Relaxed structures: GaTe

The amount of Hg in GaTe was varied, by putting it in place of one Ga atom (site 1 of 3) in cells of 36, 24 and 12 atoms. In each cell the atoms and the lattice relaxed.

GaTe (C2/m), relaxed in rVV10:
{"group": "C2/m", "cell": {"a": 17.414, "b": 4.196, "c": 10.616, "beta": 103.22}, "sites": [["Ga", "4i", 0.0635, 0, 0.0818], ["Ga", "4i", 0.1348, 0.5, 0.4183], ["Ga", "4i", 0.2411, 0.5, 0.2986], ["Te", "4i", 0.037, 0, 0.3284], ["Te", "4i", 0.1568, 0.5, 0.6786], ["Te", "4i", 0.1582, 0.5, 0.0484]]}

GaTe (C2/m), relaxed in HSE06+D3(BJ):
{"group": "C2/m", "cell": {"a": 16.962, "b": 4.046, "c": 10.245, "beta": 102.87}, "sites": [["Ga", "4i", 0.0637, 0, 0.0825], ["Ga", "4i", 0.1368, 0.5, 0.4215], ["Ga", "4i", 0.2432, 0.5, 0.2992], ["Te", "4i", 0.0387, 0, 0.3305], ["Te", "4i", 0.1548, 0.5, 0.6823], ["Te", "4i", 0.1589, 0.5, 0.0489]]}

Hg substituting for Ga (site 1 of 3) in GaTe (C2/m), 5.56% Hg, spin-polarized, relaxed in r2SCAN+D3(BJ):
36
Lattice="-2.6978 0 10.2743 -8.7436 -6.1677 0.061 8.7436 -6.1677 -0.061" pbc="T T T"
Te 2.708 -6.06 0.482
Te -6.036 -4.22 0.543
Te 2.569 -2.056 0.522
Hg 0.858 -8.224 0.835
Ga 0.932 -4.139 0.833
Ga -7.811 -6.141 0.894
Ga 3.341 -6.173 3.026
Ga -5.372 -8.224 3.116
Ga -5.402 -4.107 3.087
Te -0.157 -4.12 3.307
Te -3.719 -10.288 3.415
Te -8.901 -6.159 3.368
Te -3.719 -6.159 3.415
Te -3.718 -2.056 3.397
Te -0.296 -8.224 3.495
Ga 1.233 -10.237 4.244
Ga 1.233 -6.21 4.244
Ga 1.259 -2.056 4.241
Ga -3.964 -10.276 6.032
Ga -3.964 -6.172 6.032
Ga -3.962 -2.056 6.022
Te 1.015 -10.282 6.884
Te -2.528 -8.224 6.939
Te 1.015 -6.166 6.884
Te 6.215 -6.165 6.89
Te 1.004 -2.056 6.874
Te -2.529 -4.114 6.951
Ga 2.682 -8.224 7.168
Ga -6.072 -6.163 7.218
Ga 2.671 -4.117 7.157
Ga -3.667 -8.224 9.38
Ga 5.186 -6.154 9.388
Ga -3.557 -4.126 9.449
Te -5.304 -10.3 9.754
Te -5.304 -6.147 9.754
Te -5.244 -2.056 9.76

Hg substituting for Ga (site 1 of 3) in GaTe (C2/m), 5.56% Hg, spin-polarized, relaxed in rVV10:
36
Lattice="-2.5206 0 10.3658 -8.7084 -6.3192 -0.08 8.7084 -6.3192 0.08" pbc="T T T"
Te -5.939 -4.333 0.396
Te 2.769 -6.199 0.476
Te 2.627 -2.106 0.521
Ga -7.758 -6.296 0.766
Ga 0.95 -4.236 0.846
Hg 0.907 -8.426 0.855
Ga -5.268 -8.426 3.035
Ga -5.296 -4.209 3
Ga 3.413 -6.323 3.08
Te -8.871 -6.311 3.302
Te -3.579 -2.106 3.331
Te -3.582 -10.54 3.356
Te -3.582 -6.311 3.356
Te -0.163 -4.221 3.382
Te -0.293 -8.426 3.558
Ga 1.26 -10.489 4.333
Ga 1.26 -6.362 4.333
Ga 1.284 -2.106 4.337
Ga -3.815 -10.524 6.034
Ga -3.815 -6.328 6.034
Ga -3.812 -2.106 6.02
Te -2.344 -8.426 6.948
Te 1.054 -10.535 7.033
Te 1.054 -6.317 7.033
Te 6.358 -6.315 7.048
Te -2.351 -4.217 6.968
Te 1.039 -2.106 7.031
Ga 2.753 -8.426 7.34
Ga -5.965 -6.315 7.258
Ga 2.743 -4.217 7.338
Ga -3.497 -8.426 9.463
Ga -3.409 -4.227 9.528
Ga 5.299 -6.305 9.608
Te -5.188 -10.55 9.853
Te -5.188 -6.301 9.853
Te -5.134 -2.106 9.852

Hg substituting for Ga (site 1 of 3) in GaTe (C2/m), 5.56% Hg, spin-polarized, relaxed in r2SCAN+D3(BJ)-ATM:
36
Lattice="-2.7402 0 10.3121 -8.7864 -6.1737 0.086 8.7864 -6.1737 -0.086" pbc="T T T"
Te 2.711 -6.064 0.486
Te 2.57 -2.058 0.526
Te -6.076 -4.226 0.572
Hg 0.86 -8.232 0.836
Ga 0.933 -4.142 0.834
Ga -7.854 -6.147 0.92
Ga 3.342 -6.178 3.031
Ga -5.414 -8.232 3.146
Ga -5.445 -4.111 3.117
Te -0.159 -4.124 3.31
Te -3.761 -10.298 3.447
Te -8.945 -6.165 3.396
Te -3.761 -6.165 3.447
Te -3.76 -2.058 3.427
Te -0.298 -8.232 3.498
Ga 1.231 -10.247 4.248
Ga 1.231 -6.216 4.248
Ga 1.257 -2.058 4.245
Ga -4.005 -10.286 6.065
Ga -4.005 -6.178 6.065
Ga -4.003 -2.058 6.055
Te 1.014 -10.291 6.891
Te 1.014 -6.172 6.891
Te 6.216 -6.171 6.899
Te 1.003 -2.058 6.88
Te -2.57 -8.232 6.974
Te -2.57 -4.118 6.985
Ga 2.682 -8.232 7.175
Ga 2.671 -4.121 7.165
Ga -6.116 -6.168 7.251
Ga -3.71 -8.232 9.418
Ga 5.187 -6.16 9.399
Ga -3.6 -4.129 9.485
Te -5.347 -10.31 9.788
Te -5.347 -6.153 9.788
Te -5.287 -2.058 9.794

Hg substituting for Ga (site 1 of 3) in GaTe (C2/m), 5.56% Hg, spin-polarized, relaxed in HSE06+D3(BJ):
36
Lattice="-2.3901 0 9.9774 -8.4211 -6.1062 -0.1179 8.4211 -6.1062 0.1179" pbc="T T T"
Te -5.745 -4.171 0.352
Te 2.677 -6.006 0.47
Te 2.576 -2.035 0.527
Ga -7.495 -6.094 0.72
Ga 0.926 -4.083 0.838
Hg 0.872 -8.142 0.863
Ga -5.035 -8.142 2.923
Ga -5.074 -4.059 2.884
Ga 3.347 -6.118 3.002
Te -3.38 -2.035 3.136
Te -3.382 -10.191 3.16
Te -8.563 -6.103 3.173
Te -3.382 -6.092 3.16
Te -0.142 -4.074 3.291
Te -0.293 -8.142 3.452
Ga 1.246 -10.137 4.218
Ga 1.246 -6.146 4.218
Ga 1.281 -2.035 4.228
Ga -3.68 -2.035 5.737
Ga -3.673 -10.181 5.754
Ga -3.673 -6.102 5.754
Te -2.228 -8.142 6.659
Te -2.241 -4.067 6.673
Te 0.985 -10.181 6.836
Te 0.985 -6.103 6.836
Te 6.18 -6.11 6.791
Te 0.977 -2.035 6.839
Ga -5.772 -6.104 6.949
Ga 2.652 -8.142 7.07
Ga 2.649 -4.073 7.067
Ga -3.35 -8.142 9.068
Ga -3.245 -4.071 9.151
Ga 5.177 -6.106 9.269
Te -4.964 -10.195 9.471
Te -4.964 -6.088 9.471
Te -4.938 -2.035 9.463

Hg substituting for Ga (site 1 of 3) in GaTe (C2/m), 8.33% Hg, relaxed in r2SCAN+D3(BJ):
24
Lattice="-0.0092 -8.2427 0.0159 8.6846 -2.0524 -0.0337 -2.6538 4.1001 10.2652" pbc="T T T"
Te 2.687 -6.124 0.502
Te 2.697 -2.132 0.492
Ga 0.996 -4.123 0.832
Hg 0.83 -0.007 0.872
Ga 3.336 -2.062 3.042
Ga 3.324 -6.2 3.052
Te -0.148 -4.127 3.289
Te 5.011 -8.253 3.363
Te 4.993 -4.135 3.387
Te -0.305 -0.005 3.515
Ga 1.222 -2.034 4.249
Ga 1.215 -6.218 4.265
Ga 4.764 -4.116 6
Ga 4.759 -0.021 5.968
Te 6.177 -6.195 6.899
Te 0.986 -2.075 6.893
Te 6.208 -2.062 6.911
Te 1.022 2.072 6.9
Ga 2.663 -4.108 7.192
Ga 2.654 -0.022 7.164
Ga 5.058 -6.196 9.342
Ga 5.203 -2.062 9.41
Te 3.459 -4.095 9.728
Te 3.451 -0.037 9.704

Hg substituting for Ga (site 1 of 3) in GaTe (C2/m), 8.33% Hg, relaxed in rVV10:
24
Lattice="-0.0146 -8.4541 0.0269 8.6149 -2.0989 0.1424 -2.4248 4.1898 10.3556" pbc="T T T"
Te 2.756 -6.281 0.503
Te 2.762 -2.203 0.495
Ga 1.012 -4.235 0.845
Hg 0.876 -0.016 0.885
Ga 3.406 -6.358 3.125
Ga 3.413 -2.128 3.113
Te -0.137 -4.24 3.374
Te 5.111 -8.476 3.475
Te 5.111 -4.245 3.495
Te -0.272 -0.007 3.586
Ga 1.256 -6.377 4.383
Ga 1.259 -2.097 4.36
Ga 4.868 -0.025 6.131
Ga 4.876 -4.226 6.167
Te 6.31 -6.36 7.08
Te 1.021 -2.133 7.061
Te 6.338 -2.118 7.111
Te 1.067 2.124 7.065
Ga 2.736 -4.214 7.402
Ga 2.727 -0.029 7.373
Ga 5.203 -6.353 9.607
Ga 5.322 -2.121 9.675
Te 3.543 -4.203 10.004
Te 3.541 -0.036 9.983

Hg substituting for Ga (site 1 of 3) in GaTe (C2/m), 8.33% Hg, relaxed in r2SCAN+D3(BJ)-ATM:
24
Lattice="-0.0152 -8.2512 0.0226 8.7224 -2.0482 -0.0553 -2.6902 4.0942 10.2959" pbc="T T T"
Te 2.683 -6.135 0.508
Te 2.699 -2.14 0.496
Ga 0.995 -4.13 0.836
Hg 0.832 -0.014 0.874
Ga 3.333 -2.068 3.05
Ga 3.319 -6.212 3.061
Te -0.153 -4.133 3.294
Te 5.005 -8.266 3.375
Te 4.988 -4.145 3.396
Te -0.31 -0.007 3.519
Ga 1.207 -6.228 4.273
Ga 1.216 -2.038 4.254
Ga 4.762 -4.122 6.01
Ga 4.762 -0.022 5.975
Te 6.174 -6.203 6.913
Te 0.984 -2.076 6.9
Te 6.209 -2.067 6.919
Te 1.023 2.075 6.903
Ga 2.66 -4.112 7.202
Ga 2.654 -0.022 7.17
Ga 5.053 -6.2 9.357
Ga 5.202 -2.065 9.42
Te 3.455 -4.097 9.74
Te 3.452 -0.035 9.711

Hg substituting for Ga (site 1 of 3) in GaTe (C2/m), 8.33% Hg, relaxed in HSE06+D3(BJ):
24
Lattice="-0.0022 -8.1625 0.0079 8.3388 -2.039 0.1771 -2.3003 4.0717 10.0163" pbc="T T T"
Te 2.69 -6.06 0.502
Te 2.687 -2.106 0.502
Ga 0.985 -4.082 0.827
Hg 0.836 -0.003 0.85
Ga 3.361 -6.126 3.035
Ga 3.361 -2.049 3.028
Te 5.029 -8.174 3.334
Te -0.1 -4.091 3.289
Te 5.032 -4.085 3.359
Te -0.224 -0.005 3.484
Ga 1.266 -6.154 4.273
Ga 1.263 -2.025 4.26
Ga 4.738 -4.066 5.946
Ga 4.723 -0.021 5.923
Te 6.135 -6.131 6.833
Te 0.967 -2.059 6.875
Te 6.165 -2.036 6.886
Te 1.014 2.05 6.886
Ga 2.635 -0.029 7.148
Ga 2.652 -4.064 7.165
Ga 5.092 -6.126 9.289
Ga 5.198 -2.037 9.377
Te 3.47 -4.055 9.676
Te 3.462 -0.026 9.668

Hg substituting for Ga (site 1 of 3) in GaTe (C2/m), 16.7% Hg, spin-polarized, relaxed in r2SCAN+D3(BJ):
12
Lattice="0 -4.0979 0 -8.7866 2.049 0.0433 2.6969 0 -10.2947" pbc="T T T"
Te -3.196 0 -9.815
Hg -5.165 -2.049 -9.4
Ga -2.772 0 -7.233
Te -1.084 -2.049 -6.859
Te -6.396 -2.049 -6.768
Ga -4.899 0 -6.018
Ga -1.274 -2.049 -4.247
Te -5.033 0 -3.353
Te 0.185 0 -3.355
Ga -3.375 -2.049 -3.059
Ga -0.932 0 -0.908
Te -2.597 -2.049 -0.495

Hg substituting for Ga (site 1 of 3) in GaTe (C2/m), 16.7% Hg, spin-polarized, relaxed in rVV10:
12
Lattice="0 -4.2223 0 -8.6726 2.1111 -0.1188 2.4713 0 -10.4216" pbc="T T T"
Te -3.245 0 -10.085
Hg -5.23 -2.111 -9.679
Ga -2.817 0 -7.439
Te -6.493 -2.111 -6.984
Te -1.112 -2.111 -7.03
Ga -4.992 0 -6.194
Ga -1.299 -2.111 -4.358
Te -5.128 0 -3.467
Te 0.17 0 -3.449
Ga -3.446 -2.111 -3.137
Ga -0.952 0 -0.918
Te -2.663 -2.111 -0.502

Hg substituting for Ga (site 1 of 3) in GaTe (C2/m), 16.7% Hg, spin-polarized, relaxed in r2SCAN+D3(BJ)-ATM:
12
Lattice="0 -4.1025 0 -8.8325 2.0512 0.066 2.7375 0 -10.3256" pbc="T T T"
Te -3.2 0 -9.822
Hg -5.169 -2.051 -9.406
Ga -2.775 0 -7.239
Te -1.086 -2.051 -6.864
Te -6.402 -2.051 -6.772
Ga -4.904 0 -6.024
Ga -1.274 -2.051 -4.25
Te -5.036 0 -3.355
Te 0.184 0 -3.358
Ga -3.377 -2.051 -3.062
Ga -0.933 0 -0.908
Te -2.599 -2.051 -0.497

Hg substituting for Ga (site 1 of 3) in GaTe (C2/m), 16.7% Hg, spin-polarized, relaxed in HSE06+D3(BJ):
12
Lattice="0 -4.0698 0 -8.3626 2.0349 -0.1743 2.3129 0 -10.0621" pbc="T T T"
Te -3.232 0 -9.784
Hg -5.159 -2.035 -9.368
Ga -2.719 0 -7.219
Te -1.038 -2.035 -6.866
Te -6.281 -2.035 -6.762
Ga -4.813 0 -5.962
Ga -1.298 -2.035 -4.277
Te 0.138 0 -3.367
Te -5.032 0 -3.328
Ga -3.378 -2.035 -3.053
Ga -0.914 0 -0.924
Te -2.573 -2.035 -0.51
